Relaxed structures: Li2CuAlAs2

Hydrostatic pressure was applied to Li2CuAlAs2. The atoms and the lattice relaxed at each pressure.

Li2CuAlAs2 (R3m), relaxed in PBEsol (VASP):
{"group": "R3m", "cell": {"a": 4.119, "c": 20.318}, "sites": [["Al", "3a", 0, 0, 0.881], ["As", "3a", 0, 0, 0.4985], ["As", "3a", 0, 0, 0.9995], ["Cu", "3a", 0, 0, 0.3688], ["Li", "3a", 0, 0, 0.1155], ["Li", "3a", 0, 0, 0.6367]]}

Li2CuAlAs2 (R3m), at 2.5 GPa, relaxed in PBEsol (VASP):
{"group": "R3m", "cell": {"a": 4.071, "c": 20.041}, "sites": [["Al", "3a", 0, 0, 0.1194], ["As", "3a", 0, 0, 0.0003], ["As", "3a", 0, 0, 0.5021], ["Cu", "3a", 0, 0, 0.6302], ["Li", "3a", 0, 0, 0.364], ["Li", "3a", 0, 0, 0.884]]}

Li2CuAlAs2 (R3m), at 5 GPa, relaxed in PBEsol (VASP):
{"group": "R3m", "cell": {"a": 4.029, "c": 19.821}, "sites": [["Al", "3a", 0, 0, 0.1196], ["As", "3a", 0, 0, 0], ["As", "3a", 0, 0, 0.5023], ["Cu", "3a", 0, 0, 0.6298], ["Li", "3a", 0, 0, 0.3647], ["Li", "3a", 0, 0, 0.8836]]}

Li2CuAlAs2 (R3m), at 10 GPa, relaxed in PBEsol (VASP):
{"group": "R3m", "cell": {"a": 3.96, "c": 19.466}, "sites": [["Al", "3a", 0, 0, 0.8802], ["As", "3a", 0, 0, 0.0004], ["As", "3a", 0, 0, 0.4974], ["Cu", "3a", 0, 0, 0.3706], ["Li", "3a", 0, 0, 0.1172], ["Li", "3a", 0, 0, 0.6342]]}
